ErMn6Ag6 (C2/m)

The starting structure is that of TbFe6Ga6 (Immm), with Tb replaced by Er, Fe replaced by Mn, and Ga replaced by Ag.

Method
VASP relaxed the atoms and the lattice in PBE, with PBE PAW potentials (Mn_pv, Ag, Er_3), a 520 eV cutoff, Gaussian smearing of 0.1 eV and 5×3×3 k-points along the computed cell's own vectors. The spins are collinear and spin–orbit coupling is left out, so no moment has an orbital part. An atom's moment is the part within a sphere round it, so the atoms' moments needn't add up to the cell's. In a test, such moments on V to Ni lay typically 0.2 to 0.4 μB from measured ordered moments. In a test, a search of spin orders like the one below ended with antiparallel spins for three in four known antiferromagnets, and with parallel ones for seven in eight ferromagnets.

Computing times, on virtual CPUs of a shared Intel Xeon server
Method | k-points | Work | Runs | Total CPU time
PBE (VASP) | 5×3×3 | 1 cell of 26 atoms, relaxed | 11 | 12 h
A total includes any relaxation, mostly from another method's geometry, and further runs for band edges, spin states, other properties or references, whose cells and meshes can differ.

The 4f electrons of Er are frozen in the core, as in Er³⁺, so no computed moment includes theirs. By Hund's rules the free ion has 9 μB, from spin and orbit together, and a crystal's field can lower that. The PBE formation energy is against the pure elements, each relaxed by the same method, and has no fitted corrections. In a test on known compounds, such values lay typically 0.05 eV per atom from measured enthalpies, and over 0.18 in one case of ten.

Structure
The crystal is monoclinic (C2/m). Its 26-atom cell in JSON:
{"lattice_angstrom": [[5.0817, 0.0, 0.0603], [0.0, -9.4321, 0.0], [-0.1066, 0.0, -9.0968]], "species": ["Mn", "Mn", "Mn", "Mn", "Mn", "Mn", "Mn", "Mn", "Mn", "Mn", "Mn", "Mn", "Ag", "Ag", "Ag", "Ag", "Ag", "Ag", "Ag", "Ag", "Ag", "Ag", "Ag", "Ag", "Er", "Er"], "fractional": [[0.0, 0.7304, 0.5], [0.5, 0.7696, 0.0], [0.25, 0.75, 0.25], [0.75, 0.75, 0.75], [0.25, 0.25, 0.75], [0.25, 0.75, 0.75], [0.5, 0.2304, 0.0], [0.0, 0.2696, 0.5], [0.75, 0.25, 0.75], [0.25, 0.25, 0.25], [0.75, 0.75, 0.25], [0.75, 0.25, 0.25], [0.0017, 0.5, 0.6926], [0.0104, 0.0, 0.3476], [0.9896, 0.0, 0.6524], [0.0, 0.6515, 0.0], [0.4983, 0.0, 0.8074], [0.0, 0.3485, 0.0], [0.5017, 0.0, 0.1926], [0.5104, 0.5, 0.8476], [0.4896, 0.5, 0.1524], [0.5, 0.1515, 0.5], [0.9983, 0.5, 0.3074], [0.5, 0.8485, 0.5], [0.0, 0.0, 0.0], [0.5, 0.5, 0.5]]}

Spin moments in μB, without the 4f electrons of Er, in the same order of atoms:
PBE: 3.21 3.21 3.11 3.11 3.39 −3.39 −3.21 −3.21 −3.11 −3.11 −3.39 3.39 0.00 0.00 0.00 0.01 0.00 −0.01 0.00 0.00 0.00 −0.01 0.00 0.01 0.00 0.00

Results
Net spin moment of the 26-atom cell, without the 4f electrons of Er: PBE gives 0.00 μB
Formation energy: PBE gives 0.202 eV/atom
Volume: PBE gives 16.77 Å³ per atom

In PBE the state given has antiparallel spins that cancel, and no gap or one of under 0.1 eV. Its spins started with sizes of 4 μB on Mn. The cell was doubled to hold this order. The crystal was first relaxed from a start with parallel spins, and two other patterns of signs were then tried at that geometry. The lower lay 87 meV per atom of Mn below the first state, so it was relaxed in its turn and is the one given. The first had parallel spins, with a net moment of 43.85 μB for this cell. An order that wasn't tried may lie lower. The relaxation kept the symmetry of the atoms and their starting spins. Any distortions of under 0.02 Å were then averaged out. The crystal started in the space group Immm and ended in C2/m. That change may belong to this one state at 0 K, and need not be seen in a sample.

As the formation energy is positive, the crystal is unstable against its elements in this method.